Relaxed structures: Ge2Sb4STe7

Sheets with different numbers of (001) layers were taken from layered Ge2Sb4STe7, stacked as in the bulk. Indices refer to the conventional cell of the ordered crystal (Pm). Each sheet stands free in vacuum, and its atoms and in-plane lattice relaxed.

A sheet of Ge2Sb4STe7 (Pm), 1 layer, relaxed in r2SCAN+rVV10:
14
Lattice="4.1713 0 0 0 7.2129 0 0 0 24.2658" pbc="T T F"
Te 2.086 3.593 6.581
Te 0 7.209 6.563
Sb 0 2.4 8.338
Sb 2.086 6.002 8.284
Te 0 4.805 10.345
Te 2.086 1.188 10.357
Sb 0 0.008 12.43
Sb 2.086 3.595 12.362
Te 2.086 5.996 14.149
Te 0 2.411 14.154
Ge 2.086 1.087 16.39
Ge 0 4.956 16.382
S 0 7.191 17.392
Te 2.086 3.654 17.743

A sheet of Ge2Sb4STe7 (Pm), 1 layer, relaxed in rVV10:
14
Lattice="4.26 0 0 0 7.3609 0 0 0 24.2658" pbc="T T F"
Te 0 7.35 6.443
Te 2.13 3.662 6.457
Sb 0 2.443 8.234
Sb 2.13 6.121 8.192
Te 2.13 1.212 10.3
Te 0 4.9 10.293
Sb 0 0.009 12.403
Sb 2.13 3.672 12.353
Te 2.13 6.123 14.148
Te 0 2.458 14.162
Ge 2.13 1.114 16.536
Ge 0 5.068 16.508
S 0 7.346 17.55
Te 2.13 3.729 17.892

A sheet of Ge2Sb4STe7 (Pm), 2 layers, relaxed in r2SCAN+rVV10:
28
Lattice="4.1809 0 0 0 7.2233 0 0 0 38.1275" pbc="T T F"
Te 2.09 3.597 6.519
Te 0 7.218 6.499
Sb 2.09 6.015 8.21
Sb 0 2.408 8.273
Te 2.09 1.191 10.292
Te 0 4.812 10.274
Sb 2.09 3.6 12.282
Sb 0 0.012 12.358
Te 0 2.415 14.079
Te 2.09 6.008 14.078
Ge 2.09 1.069 16.296
Ge 0 4.98 16.283
S 0 7.2 17.317
Te 2.09 3.654 17.635
Te 0 2.408 20.523
Te 2.09 6.08 20.514
Sb 0 4.852 22.244
Sb 2.09 1.233 22.278
Te 0 0.024 24.301
Te 2.09 3.651 24.295
Sb 0 2.452 26.347
Sb 2.09 6.043 26.326
Te 2.09 1.237 28.078
Te 0 4.853 28.099
Ge 0 0.191 30.305
Ge 2.09 3.535 30.32
S 0 2.427 31.316
Te 2.09 6.109 31.663

A sheet of Ge2Sb4STe7 (Pm), 2 layers, relaxed in rVV10:
28
Lattice="4.2806 0 0 0 7.4034 0 0 0 38.1275" pbc="T T F"
Te 2.14 3.687 6.414
Te 0 7.4 6.402
Sb 2.14 6.163 8.126
Sb 0 2.466 8.172
Te 2.14 1.224 10.241
Te 0 4.931 10.232
Sb 0 0.016 12.313
Sb 2.14 3.691 12.262
Te 0 2.47 14.071
Te 2.14 6.163 14.052
Ge 2.14 1.086 16.395
Ge 0 5.123 16.364
S 0 7.381 17.451
Te 2.14 3.74 17.729
Te 0 2.457 20.432
Te 2.14 6.239 20.413
Sb 2.14 1.258 22.209
Sb 0 4.97 22.153
Te 0 0.019 24.277
Te 2.14 3.747 24.263
Sb 0 2.509 26.328
Sb 2.14 6.186 26.326
Te 2.14 1.269 28.083
Te 0 4.963 28.114
Ge 0 0.215 30.44
Ge 2.14 3.619 30.461
S 0 2.491 31.474
Te 2.14 6.264 31.805
